Relaxed structures: Co5Pd3

A uniaxial stress strained Co5Pd3 along [010]. Positive strain is tensile. Indices refer to the conventional cell of the ordered crystal (C2/m). On the cubic axes of the simpler crystal in which Co and Pd aren't told apart, [010] is of the type <110>. The atoms and the rest of the lattice relaxed, so that the only stress is the imposed one.

Co5Pd3 (C2/m), -1.5% uniaxial strain along [010], spin-polarized, relaxed in PBEsol (VASP):
{"group": "C2/m", "cell": {"a": 8.512, "b": 2.565, "c": 9.0, "beta": 100.42}, "sites": [["Co", "2b", 0, 0.5, 0], ["Co", "4i", 0.2414, 0, 0.1125], ["Co", "4i", 0.2474, 0.5, 0.3721], ["Pd", "2d", 0, 0.5, 0.5], ["Pd", "4i", 0.0052, 0, 0.761]]}

Co5Pd3 (C2/m), -3% uniaxial strain along [010], spin-polarized, relaxed in PBEsol (VASP):
{"group": "C2/m", "cell": {"a": 8.52, "b": 2.526, "c": 9.057, "beta": 99.95}, "sites": [["Co", "2b", 0, 0.5, 0], ["Co", "4i", 0.2418, 0, 0.1128], ["Co", "4i", 0.2476, 0.5, 0.3715], ["Pd", "2d", 0, 0.5, 0.5], ["Pd", "4i", 0.005, 0, 0.7609]]}

Co5Pd3 (C2/m), -4.5% uniaxial strain along [010], spin-polarized, relaxed in PBEsol (VASP):
{"group": "C2/m", "cell": {"a": 8.527, "b": 2.487, "c": 9.116, "beta": 99.42}, "sites": [["Co", "2b", 0, 0.5, 0], ["Co", "4i", 0.2427, 0, 0.1132], ["Co", "4i", 0.2479, 0.5, 0.371], ["Pd", "2d", 0, 0.5, 0.5], ["Pd", "4i", 0.0044, 0, 0.7607]]}

Co5Pd3 (C2/m), -4.5% uniaxial strain along [010], other dimensions held, spin-polarized, relaxed in PBEsol (VASP):
{"group": "C2/m", "cell": {"a": 8.501, "b": 2.487, "c": 8.945, "beta": 100.86}, "sites": [["Co", "2b", 0, 0.5, 0], ["Co", "4i", 0.2407, 0, 0.1136], ["Co", "4i", 0.2472, 0.5, 0.3716], ["Pd", "2d", 0, 0.5, 0.5], ["Pd", "4i", 0.0056, 0, 0.7611]]}
